Relaxed structures: Cu2MnGeS4

Biaxial strain was applied to Cu2MnGeS4 in the (001) plane. Positive strain is tensile. The atoms and the rest of the lattice relaxed, so that the only stress is the imposed one.

Cu2MnGeS4 (I-42m), spin-polarized, relaxed in r2SCAN (VASP):
{"group": "I-42m", "cell": {"a": 5.389, "c": 10.455}, "sites": [["Cu", "4d", 0, 0.5, 0.25], ["Ge", "2b", 0, 0, 0.5], ["Mn", "2a", 0, 0, 0], ["S", "8i", 0.2363, 0.2363, 0.6288]]}

Cu2MnGeS4 (I-42m), spin-polarized, relaxed in rVV10 (VASP):
{"group": "I-42m", "cell": {"a": 5.43, "c": 10.642}, "sites": [["Cu", "4d", 0, 0.5, 0.25], ["Ge", "2b", 0, 0, 0.5], ["Mn", "2a", 0, 0, 0], ["S", "8i", 0.2421, 0.2421, 0.6282]]}

Cu2MnGeS4 (I-42m), spin-polarized, relaxed in SCAN (VASP):
{"group": "I-42m", "cell": {"a": 5.375, "c": 10.432}, "sites": [["Cu", "4d", 0, 0.5, 0.25], ["Ge", "2b", 0, 0, 0.5], ["Mn", "2a", 0, 0, 0], ["S", "8i", 0.2372, 0.2372, 0.6294]]}

Cu2MnGeS4 (I-42m), -1% biaxial strain in the (001) plane, spin-polarized, relaxed in r2SCAN (VASP):
{"group": "I-42m", "cell": {"a": 5.335, "c": 10.591}, "sites": [["Cu", "4d", 0, 0.5, 0.25], ["Ge", "2b", 0, 0, 0.5], ["Mn", "2a", 0, 0, 0], ["S", "8i", 0.2368, 0.2368, 0.6285]]}

Cu2MnGeS4 (I-42m), -1% biaxial strain in the (001) plane, spin-polarized, relaxed in PBEsol (GPAW):
{"group": "I-42m", "cell": {"a": 5.284, "c": 10.544}, "sites": [["Cu", "4d", 0, 0.5, 0.25], ["Ge", "2b", 0, 0, 0.5], ["Mn", "2a", 0, 0, 0], ["S", "8i", 0.2428, 0.2428, 0.6288]]}

Cu2MnGeS4 (I-42m), -1% biaxial strain in the (001) plane, spin-polarized, relaxed in rVV10 (VASP):
{"group": "I-42m", "cell": {"a": 5.376, "c": 10.777}, "sites": [["Cu", "4d", 0, 0.5, 0.25], ["Ge", "2b", 0, 0, 0.5], ["Mn", "2a", 0, 0, 0], ["S", "8i", 0.2426, 0.2426, 0.628]]}

Cu2MnGeS4 (I-42m), +1% biaxial strain in the (001) plane, spin-polarized, relaxed in r2SCAN (VASP):
{"group": "I-42m", "cell": {"a": 5.443, "c": 10.32}, "sites": [["Cu", "4d", 0, 0.5, 0.25], ["Ge", "2b", 0, 0, 0.5], ["Mn", "2a", 0, 0, 0], ["S", "8i", 0.2358, 0.2358, 0.6291]]}

Cu2MnGeS4 (I-42m), +1% biaxial strain in the (001) plane, spin-polarized, relaxed in PBEsol (GPAW):
{"group": "I-42m", "cell": {"a": 5.391, "c": 10.272}, "sites": [["Cu", "4d", 0, 0.5, 0.25], ["Ge", "2b", 0, 0, 0.5], ["Mn", "2a", 0, 0, 0], ["S", "8i", 0.2416, 0.2416, 0.6293]]}

Cu2MnGeS4 (I-42m), +1% biaxial strain in the (001) plane, spin-polarized, relaxed in rVV10 (VASP):
{"group": "I-42m", "cell": {"a": 5.485, "c": 10.507}, "sites": [["Cu", "4d", 0, 0.5, 0.25], ["Ge", "2b", 0, 0, 0.5], ["Mn", "2a", 0, 0, 0], ["S", "8i", 0.2416, 0.2416, 0.6285]]}

Cu2MnGeS4 (I-42m), +2% biaxial strain in the (001) plane, spin-polarized, relaxed in r2SCAN (VASP):
{"group": "I-42m", "cell": {"a": 5.497, "c": 10.188}, "sites": [["Cu", "4d", 0, 0.5, 0.25], ["Ge", "2b", 0, 0, 0.5], ["Mn", "2a", 0, 0, 0], ["S", "8i", 0.2353, 0.2353, 0.6293]]}

Cu2MnGeS4 (I-42m), +2% biaxial strain in the (001) plane, spin-polarized, relaxed in PBEsol (GPAW):
{"group": "I-42m", "cell": {"a": 5.444, "c": 10.138}, "sites": [["Cu", "4d", 0, 0.5, 0.25], ["Ge", "2b", 0, 0, 0.5], ["Mn", "2a", 0, 0, 0], ["S", "8i", 0.241, 0.241, 0.6296]]}

Cu2MnGeS4 (I-42m), +2% biaxial strain in the (001) plane, spin-polarized, relaxed in rVV10 (VASP):
{"group": "I-42m", "cell": {"a": 5.539, "c": 10.372}, "sites": [["Cu", "4d", 0, 0.5, 0.25], ["Ge", "2b", 0, 0, 0.5], ["Mn", "2a", 0, 0, 0], ["S", "8i", 0.2411, 0.2411, 0.6287]]}

Cu2MnGeS4 (I-42m), +2% biaxial strain in the (001) plane, spin-polarized, relaxed in SCAN (VASP):
{"group": "I-42m", "cell": {"a": 5.482, "c": 10.162}, "sites": [["Cu", "4d", 0, 0.5, 0.25], ["Ge", "2b", 0, 0, 0.5], ["Mn", "2a", 0, 0, 0], ["S", "8i", 0.2363, 0.2363, 0.6299]]}

Cu2MnGeS4 (I-42m), +2% biaxial strain in the (001) plane, other dimensions held, spin-polarized, relaxed in r2SCAN (VASP):
{"group": "I-42m", "cell": {"a": 5.497, "c": 10.455}, "sites": [["Cu", "4d", 0, 0.5, 0.25], ["Ge", "2b", 0, 0, 0.5], ["Mn", "2a", 0, 0, 0], ["S", "8i", 0.235, 0.235, 0.6287]]}

Cu2MnGeS4 (I-42m), +2% biaxial strain in the (001) plane, other dimensions held, spin-polarized, relaxed in PBEsol (GPAW):
{"group": "I-42m", "cell": {"a": 5.444, "c": 10.408}, "sites": [["Cu", "4d", 0, 0.5, 0.25], ["Ge", "2b", 0, 0, 0.5], ["Mn", "2a", 0, 0, 0], ["S", "8i", 0.2405, 0.2405, 0.6291]]}

Cu2MnGeS4 (I-42m), +2% biaxial strain in the (001) plane, other dimensions held, spin-polarized, relaxed in rVV10 (VASP):
{"group": "I-42m", "cell": {"a": 5.539, "c": 10.642}, "sites": [["Cu", "4d", 0, 0.5, 0.25], ["Ge", "2b", 0, 0, 0.5], ["Mn", "2a", 0, 0, 0], ["S", "8i", 0.241, 0.241, 0.6283]]}
